Relaxed structures: SnGeCO

In SnGeCO, every Sn atom was replaced by Ca or Sr. Each began in the structure of SnGeCO, and the atoms and the lattice relaxed within its symmetry.

SnGeCO (P3m1), unstable to distortion according to a learned potential, relaxed in PBE (VASP):
{"group": "P3m1", "cell": {"a": 3.722, "c": 5.335}, "sites": [["C", "1a", 0, 0, 0.3763], ["Ge", "1a", 0, 0, 0.981], ["O", "1b", "1/3", "2/3", 0.9057], ["Sn", "1b", "1/3", "2/3", 0.497]]}

SnGeCO (P3m1), unstable to distortion according to a learned potential, relaxed in rSCAN (VASP):
{"group": "P3m1", "cell": {"a": 3.682, "c": 5.242}, "sites": [["C", "1a", 0, 0, 0.373], ["Ge", "1a", 0, 0, 0.9802], ["O", "1b", "1/3", "2/3", 0.9083], ["Sn", "1b", "1/3", "2/3", 0.4986]]}

CaGeCO (P3m1), unstable to distortion according to a learned potential, relaxed in PBEsol (our DFT code):
{"group": "P3m1", "cell": {"a": 3.663, "c": 5.772}, "sites": [["C", "1a", 0, 0, 0.334], ["Ca", "1b", "1/3", "2/3", 0.5007], ["Ge", "1a", 0, 0, 0.0198], ["O", "1b", "1/3", "2/3", 0.9055]]}

CaGeCO (P3m1), unstable to distortion according to a learned potential, relaxed in PBE (VASP):
{"group": "P3m1", "cell": {"a": 3.744, "c": 5.8}, "sites": [["C", "1a", 0, 0, 0.337], ["Ca", "1b", "1/3", "2/3", 0.4983], ["Ge", "1a", 0, 0, 0.0193], ["O", "1b", "1/3", "2/3", 0.9054]]}

CaGeCO (P3m1), unstable to distortion according to a learned potential, relaxed in rSCAN (VASP):
{"group": "P3m1", "cell": {"a": 3.692, "c": 5.787}, "sites": [["C", "1a", 0, 0, 0.3331], ["Ca", "1b", "1/3", "2/3", 0.5008], ["Ge", "1a", 0, 0, 0.0199], ["O", "1b", "1/3", "2/3", 0.9062]]}

SrGeCO (P3m1), unstable to distortion according to a learned potential, relaxed in PBE (VASP):
{"group": "P3m1", "cell": {"a": 3.935, "c": 5.893}, "sites": [["C", "1a", 0, 0, 0.3264], ["Ge", "1a", 0, 0, 0.0118], ["O", "1b", "1/3", "2/3", 0.9241], ["Sr", "1b", "1/3", "2/3", 0.4977]]}

SrGeCO (P3m1), unstable to distortion according to a learned potential, relaxed in rSCAN (VASP):
{"group": "P3m1", "cell": {"a": 3.873, "c": 5.885}, "sites": [["C", "1a", 0, 0, 0.322], ["Ge", "1a", 0, 0, 0.012], ["O", "1b", "1/3", "2/3", 0.9248], ["Sr", "1b", "1/3", "2/3", 0.5011]]}
